Relaxed structures: LiGaS2

In LiGaS2, a fraction x of the S atoms was replaced by Se. Every composition used one cell of 8 atoms with 4 of these sites, and the atoms and the lattice relaxed.

LiGaS2 (R3m), relaxed in PBEsol (GPAW) (doubtful):
{"group": "R3m", "cell": {"a": 3.791, "c": 19.259}, "sites": [["Ga", "3a", 0, 0, 0.7602], ["Li", "3a", 0, 0, 0.2422], ["S", "3a", 0, 0, 0.3744], ["S", "3a", 0, 0, 0.8729]]}

LiGaSe2 (Cm), relaxed in PBEsol (GPAW):
{"group": "Cm", "cell": {"a": 6.923, "b": 3.999, "c": 7.07, "beta": 109.04}, "sites": [["Ga", "2a", 0.2604, 0.5, 0.2812], ["Li", "2a", 0.2413, 0, 0.7236], ["Se", "2a", 0.3735, 0, 0.1207], ["Se", "2a", 0.3748, 0.5, 0.6245]]}
